Relaxed structures: As2Se3

Sheets with different numbers of (100) layers were taken from layered As2Se3, stacked as in the bulk. Each sheet stands free in vacuum, and its atoms and in-plane lattice relaxed.

A sheet of As2Se3 (C2/m), 1 layer, relaxed in LDA (CP2K):
10
Lattice="9.3002 0 0 0 3.7006 0 0 0 18.7931" pbc="T T F"
Se 6.693 0 6.593
As 5.387 1.85 7.721
Se 0.474 1.85 7.752
As 8.292 0 8.767
Se 3.423 0 8.95
Se 6.576 1.85 9.843
As 1.707 1.85 10.026
Se 0.224 0 11.042
As 4.611 0 11.072
Se 3.305 1.85 12.2

A sheet of As2Se3 (C2/m), 2 layers, relaxed in LDA (CP2K):
20
Lattice="9.2053 0 0 0 3.7125 0 0 0 25.3754" pbc="T T F"
Se 6.602 0 6.598
As 5.285 1.856 7.711
Se 0.491 1.856 7.791
As 8.198 0 8.78
Se 3.415 0 9.039
Se 6.467 1.856 9.845
As 1.692 1.856 10.084
Se 0.184 0 11.074
As 4.624 0 11.174
Se 3.279 1.856 12.287
Se 7.309 1.856 13.089
As 5.963 0 14.202
Se 1.198 0 14.302
As 8.896 1.856 15.291
Se 4.121 1.856 15.53
Se 7.173 0 16.337
As 2.39 0 16.595
Se 0.892 1.856 17.584
As 5.302 1.856 17.665
Se 3.985 0 18.777
